Relaxed structures: SnPt2Te6

A uniaxial stress strained SnPt2Te6 along [0001]. Positive strain is tensile. Indices refer to the conventional cell of the ordered crystal (P-3m1). The atoms and the rest of the lattice relaxed, so that the only stress is the imposed one.

SnPt2Te6 (P-3m1), -0.8% uniaxial strain along [0001], relaxed in PBE+D3(BJ) (VASP):
{"group": "P-3m1", "cell": {"a": 4.096, "c": 16.044}, "sites": [["Pt", "2c", 0, 0, 0.3445], ["Sn", "1a", 0, 0, 0], ["Te", "2d", "1/3", "2/3", 0.114], ["Te", "2d", "1/3", "2/3", 0.4264], ["Te", "2d", "1/3", "2/3", 0.7398]]}

SnPt2Te6 (P-3m1), -1.6% uniaxial strain along [0001], relaxed in PBE+D3(BJ) (VASP):
{"group": "P-3m1", "cell": {"a": 4.105, "c": 15.915}, "sites": [["Pt", "2c", 0, 0, 0.3445], ["Sn", "1a", 0, 0, 0], ["Te", "2d", "1/3", "2/3", 0.1142], ["Te", "2d", "1/3", "2/3", 0.4266], ["Te", "2d", "1/3", "2/3", 0.74]]}

SnPt2Te6 (P-3m1), -2.4% uniaxial strain along [0001], relaxed in PBE+D3(BJ) (VASP):
{"group": "P-3m1", "cell": {"a": 4.115, "c": 15.785}, "sites": [["Pt", "2c", 0, 0, 0.3444], ["Sn", "1a", 0, 0, 0], ["Te", "2d", "1/3", "2/3", 0.1143], ["Te", "2d", "1/3", "2/3", 0.4268], ["Te", "2d", "1/3", "2/3", 0.7402]]}

SnPt2Te6 (P-3m1), -2.4% uniaxial strain along [0001], other dimensions held, relaxed in PBE+D3(BJ) (VASP):
{"group": "P-3m1", "cell": {"a": 4.087, "c": 15.785}, "sites": [["Pt", "2c", 0, 0, 0.3446], ["Sn", "1a", 0, 0, 0], ["Te", "2d", "1/3", "2/3", 0.1146], ["Te", "2d", "1/3", "2/3", 0.4275], ["Te", "2d", "1/3", "2/3", 0.7407]]}
